Relaxed structures: In3GaO6

In In3GaO6, every In atom was replaced by Al or Sc. Each began in the structure of In3GaO6, and the atoms and the lattice relaxed within its symmetry.

Sc3GaO6 (R3), relaxed in PBE (VASP):
{"group": "R3", "cell": {"a": 5.297, "c": 14.189}, "sites": [["Ga", "3a", 0, 0, 0.354], ["O", "9b", 0.0357, 0.3515, 0.4161], ["O", "9b", 0.0409, 0.6721, 0.9183], ["Sc", "3a", 0, 0, 0.1425], ["Sc", "3a", 0, 0, 0.6438], ["Sc", "3a", 0, 0, 0.8567]]}

Sc3GaO6 (R3), held on the lattice of In3GaO6, relaxed in PBE (VASP):
{"group": "R3", "cell": {"a": 5.455, "c": 14.449}, "sites": [["Ga", "3a", 0, 0, 0.6437], ["O", "9b", 0.0044, 0.7058, 0.7496], ["O", "9b", 0.0161, 0.3139, 0.2513], ["Sc", "3a", 0, 0, 0.1428], ["Sc", "3a", 0, 0, 0.3558], ["Sc", "3a", 0, 0, 0.855]]}
